Orthorhombic La5CoAu2 from first principles

The starting structure is a calculated one from the Alexandria database (agm005946898).

Method
Structure relaxed by r2SCAN in our DFT code. Also run on that structure: the hybrid HSE06 (our DFT code) and the hybrid HISS (our DFT code). Relaxed separately: PBEsol (our DFT code).

Computing times, on virtual CPUs of a shared AMD EPYC server
Method | k-points | One run
r2SCAN (our DFT code) | 3×3×7 | 72 s on 2 CPUs
r2SCAN (VASP) | 3×3×7 | not given
PBEsol (our DFT code) | 3×3×7 | 84 s on 1 CPU
r2SCAN (our DFT code, second run) | 3×3×7 | 91 s on 1 CPU
rMS-RPBEl (VASP) | 3×3×7 | not given
HSE06 (our DFT code) | 3×3×7 | 2.1 min on 8 CPUs
HISS (our DFT code) | 3×3×7 | 2.7 min on 8 CPUs
One run is the wall time to compute the 16-atom cell from scratch, at fixed geometry with those k-points, plus any analysis of its bands, orbitals and charges, which differs between methods.

The properties listed below are for a state with no moment on Co. HSE06 tends to make a metal's bands too wide and its moments too large, so a GGA is often nearer to measurement. HISS tends to make a metal's bands too wide and its moments too large, so a GGA is often nearer to measurement. HISS is a doubly range-separated hybrid on PBE, with exact exchange only at middle range. The density of states is a broadened average over interpolated bands, and can be 20% or more from the value at the Fermi level itself.

Structure
The crystal is orthorhombic (Pbam). Its primitive cell in POSCAR format:
La5CoAu2
1.0
9.0359 0 0
0 12.8359 0
0 0 4.0117
Co La Au
2 10 4
Direct
0 0.5 0
0.5 0 0
0 0 0
0.5 0.5 0
0.1529 0.2937 0
0.8471 0.7063 0
0.6529 0.2063 0
0.3471 0.7937 0
0.1642 0.5678 0.5
0.8358 0.4322 0.5
0.6642 0.9322 0.5
0.3358 0.0678 0.5
0.0684 0.8239 0.5
0.9316 0.1761 0.5
0.5684 0.6761 0.5
0.4316 0.3239 0.5

Stability
At 0 K, PBEsol finds no imaginary vibration at the zone centre.

Properties
Formation energy (eV/atom): r2SCAN gives −0.494, PBEsol gives −0.453
Volume per atom (Å³): r2SCAN gives 29.08, PBEsol gives 27.64
Bulk modulus (GPa): PBEsol gives 54
Density of states within 0.4 eV of E_F (states/eV per atom): r2SCAN gives 0.98, HSE06 gives 0.83, PBEsol gives 1.08, HISS gives 0.80
Shear modulus (GPa): PBEsol gives 13
Debye temperature from elasticity (K): PBEsol gives 136
Highest phonon at Γ (cm⁻¹): PBEsol gives 146

It has no band gap in r2SCAN. It has none in HSE06 or HISS either. The machine-learned potential SevenNet-0 has no result, as it relaxes the parent to another structure.